Relaxed structures: Y3TaO7

In Y3TaO7, every Y atom was replaced by Al, Sc or Lu. Each began in the structure of Y3TaO7, and the atoms and the lattice relaxed within its symmetry.

Sc3TaO7 (Cmmm), held on the lattice of Y3TaO7, relaxed in PBE (VASP):
{"group": "Cmmm", "cell": {"a": 7.413, "b": 10.611, "c": 3.832}, "sites": [["O", "2c", 0, 0.5, 0.5], ["O", "4j", 0, 0.1403, 0.5], ["O", "8p", 0.2027, 0.3699, 0], ["Sc", "2a", 0, 0, 0], ["Sc", "4f", 0.25, 0.25, 0.5], ["Ta", "2b", 0, 0.5, 0]]}
